Relaxed structures: Ti5Co4Cu

Films of Ti5Co4Cu with (110) faces were cut to different thicknesses. Each has the bulk's composition, and bare surfaces. The in-plane lattice was held at the bulk's, and all atoms relaxed.

The (110) surface of Ti5Co4Cu (P4/mmm), 4.1 Å film, spin-polarized, relaxed in r2SCAN (doubtful):
20
Lattice="14.9874 0 0 0 4.2526 0 0 0 15.0711" pbc="T T F"
Ti 0 2.126 6.449
Ti 2.902 2.126 6.445
Ti 12.085 2.126 6.445
Ti 5.791 2.126 6.455
Ti 9.196 2.126 6.455
Co 1.474 0 6.723
Co 4.436 0 6.728
Co 10.552 0 6.728
Co 13.514 0 6.723
Cu 7.494 0 6.774
Co 1.474 2.126 8.348
Co 4.436 2.126 8.343
Cu 7.494 2.126 8.297
Co 10.552 2.126 8.343
Co 13.514 2.126 8.348
Ti 0 0 8.622
Ti 2.902 0 8.626
Ti 5.791 0 8.616
Ti 9.196 0 8.616
Ti 12.085 0 8.626

The (110) surface of Ti5Co4Cu (P4/mmm), 4.1 Å film, spin-polarized, relaxed in PBEsol:
20
Lattice="15.0178 0 0 0 4.1517 0 0 0 15.0711" pbc="T T F"
Ti 2.879 2.076 6.446
Ti 12.139 2.076 6.446
Ti 0 2.076 6.457
Ti 5.734 2.076 6.485
Ti 9.284 2.076 6.485
Co 1.454 0 6.749
Co 13.564 0 6.749
Co 4.369 0 6.753
Cu 7.509 0 6.821
Co 10.649 0 6.753
Cu 7.509 2.076 8.25
Co 1.454 2.076 8.322
Co 4.369 2.076 8.318
Co 10.649 2.076 8.318
Co 13.564 2.076 8.322
Ti 0 0 8.615
Ti 2.879 0 8.625
Ti 5.734 0 8.586
Ti 9.284 0 8.586
Ti 12.139 0 8.625

The (110) surface of Ti5Co4Cu (P4/mmm), 6.2 Å film, spin-polarized, relaxed in r2SCAN (doubtful):
30
Lattice="14.9874 0 0 0 4.2526 0 0 0 17.1421" pbc="T T F"
Ti 0 2.126 6.403
Ti 2.923 2.126 6.406
Ti 5.853 2.126 6.395
Ti 9.134 2.126 6.395
Ti 12.064 2.126 6.406
Co 4.486 0 6.645
Cu 7.494 0 6.617
Co 10.501 0 6.645
Co 1.487 0 6.669
Co 13.5 0 6.669
Ti 0 0 8.571
Ti 2.954 0 8.571
Ti 5.891 0 8.571
Ti 9.096 0 8.571
Ti 12.033 0 8.571
Co 1.488 2.126 8.571
Co 4.469 2.126 8.571
Cu 7.494 2.126 8.571
Co 10.518 2.126 8.571
Co 13.5 2.126 8.571
Co 1.487 0 10.473
Co 4.486 0 10.497
Cu 7.494 0 10.525
Co 10.501 0 10.497
Co 13.5 0 10.473
Ti 0 2.126 10.74
Ti 2.923 2.126 10.737
Ti 5.853 2.126 10.747
Ti 9.134 2.126 10.747
Ti 12.064 2.126 10.737

The (110) surface of Ti5Co4Cu (P4/mmm), 6.2 Å film, spin-polarized, relaxed in PBEsol:
30
Lattice="15.0178 0 0 0 4.1517 0 0 0 17.1421" pbc="T T F"
Ti 0 2.076 6.423
Ti 2.881 2.076 6.418
Ti 12.137 2.076 6.418
Ti 5.745 2.076 6.498
Ti 9.273 2.076 6.498
Co 1.457 0 6.704
Co 4.402 0 6.726
Cu 7.509 0 6.709
Co 10.616 0 6.726
Co 13.561 0 6.704
Ti 0 0 8.571
Ti 2.901 0 8.571
Ti 5.847 0 8.571
Ti 9.171 0 8.571
Ti 12.116 0 8.571
Co 1.458 2.076 8.571
Co 4.36 2.076 8.571
Cu 7.509 2.076 8.571
Co 10.658 2.076 8.571
Co 13.56 2.076 8.571
Co 1.457 0 10.438
Co 4.402 0 10.416
Cu 7.509 0 10.433
Co 10.616 0 10.416
Co 13.561 0 10.438
Ti 5.745 2.076 10.644
Ti 9.273 2.076 10.644
Ti 0 2.076 10.719
Ti 2.881 2.076 10.724
Ti 12.137 2.076 10.724

The (110) surface of Ti5Co4Cu (P4/mmm), 8.3 Å film, spin-polarized, relaxed in r2SCAN (doubtful):
40
Lattice="14.9874 0 0 0 4.2526 0 0 0 19.2132" pbc="T T F"
Ti 5.857 2.126 6.338
Ti 9.13 2.126 6.338
Ti 0 2.126 6.389
Ti 2.942 2.126 6.389
Ti 12.046 2.126 6.389
Co 4.489 0 6.64
Cu 7.494 0 6.564
Co 10.498 0 6.64
Co 1.486 0 6.665
Co 13.502 0 6.665
Cu 7.494 2.126 8.391
Ti 0 0 8.541
Ti 2.972 0 8.537
Ti 5.935 0 8.54
Ti 9.052 0 8.54
Ti 12.015 0 8.537
Co 1.492 2.126 8.513
Co 4.49 2.126 8.51
Co 10.498 2.126 8.51
Co 13.496 2.126 8.513
Co 1.492 0 10.7
Co 4.49 0 10.704
Co 10.498 0 10.704
Co 13.496 0 10.7
Ti 0 2.126 10.672
Ti 2.972 2.126 10.676
Ti 5.935 2.126 10.673
Ti 9.052 2.126 10.673
Ti 12.015 2.126 10.676
Cu 7.494 0 10.822
Co 1.486 2.126 12.548
Co 13.502 2.126 12.548
Co 4.489 2.126 12.573
Cu 7.494 2.126 12.649
Co 10.498 2.126 12.573
Ti 0 0 12.825
Ti 2.942 0 12.825
Ti 12.046 0 12.825
Ti 5.857 0 12.875
Ti 9.13 0 12.875

The (110) surface of Ti5Co4Cu (P4/mmm), 8.3 Å film, spin-polarized, relaxed in PBEsol:
40
Lattice="15.0178 0 0 0 4.1517 0 0 0 19.2132" pbc="T T F"
Ti 0 2.076 6.423
Ti 2.887 2.076 6.424
Ti 12.13 2.076 6.424
Ti 5.746 2.076 6.473
Ti 9.272 2.076 6.473
Co 1.46 0 6.73
Cu 7.509 0 6.676
Co 13.558 0 6.73
Co 4.415 0 6.761
Co 10.603 0 6.761
Cu 7.509 2.076 8.352
Co 1.463 2.076 8.525
Co 4.381 2.076 8.543
Co 10.637 2.076 8.543
Co 13.555 2.076 8.525
Ti 0 0 8.564
Ti 2.925 0 8.567
Ti 5.901 0 8.59
Ti 9.117 0 8.59
Ti 12.093 0 8.567
Ti 0 2.076 10.649
Ti 2.925 2.076 10.646
Ti 5.901 2.076 10.623
Ti 9.117 2.076 10.623
Ti 12.093 2.076 10.646
Co 1.463 0 10.688
Co 4.381 0 10.67
Co 10.637 0 10.67
Co 13.555 0 10.688
Cu 7.509 0 10.861
Co 1.46 2.076 12.483
Co 4.415 2.076 12.452
Cu 7.509 2.076 12.537
Co 10.603 2.076 12.452
Co 13.558 2.076 12.483
Ti 5.746 0 12.74
Ti 9.272 0 12.74
Ti 0 0 12.79
Ti 2.887 0 12.789
Ti 12.13 0 12.789
